Trigonal Sc2CSe from first principles

Sc2CSe was derived from Sc2CTe (R-3m; itself made from NdP by substitution) by replacing Te by Se.

PBEsol: plane-wave DFT (Quantum ESPRESSO), gave the structure
PET-OMat-S: machine-learned potential, relaxed for itself

Computing times, on virtual CPUs of a shared server
Method | k-points | One run
PBEsol (Quantum ESPRESSO) | 13×13×13 | 1.7 min on 4 CPUs
revTPSS (VASP) | 13×13×13 | not given
PET-OMat-S | n/a | under 1 s on 1 CPU
One run is the wall time to compute the 4-atom cell from scratch, at fixed geometry with those k-points, plus any analysis of its bands, orbitals and charges, which differs between methods.

The density of states is a broadened average over interpolated bands, and can be 20% or more from the value at the Fermi level itself. The formation energy's elemental references include diamond-cubic C.

The crystal is trigonal (R-3m). Its primitive cell in POSCAR format:
Sc2CSe
1.0
-3.4641 0 0
1.7321 -3 0
1.7321 1 6.0786
C Sc Se
1 2 1
Direct
0 0.5 0.5
0.4653 0.2326 0.6979
0.5347 0.7674 0.3021
0 0 0

At 0 K, PET-OMat-S finds no imaginary vibration in a supercell of 32 atoms.

Formation energy (eV/atom): PBEsol gives −1.238, PET-OMat-S gives −1.190
Volume per atom (Å³): PBEsol gives 15.79, PET-OMat-S gives 16.44
Bulk modulus (GPa): PET-OMat-S gives 113
Density of states within 0.4 eV of E_F (states/eV per atom): PBEsol gives 0.11

It has no band gap in PBEsol, and the states at the Fermi level are mainly Sc d and Se p.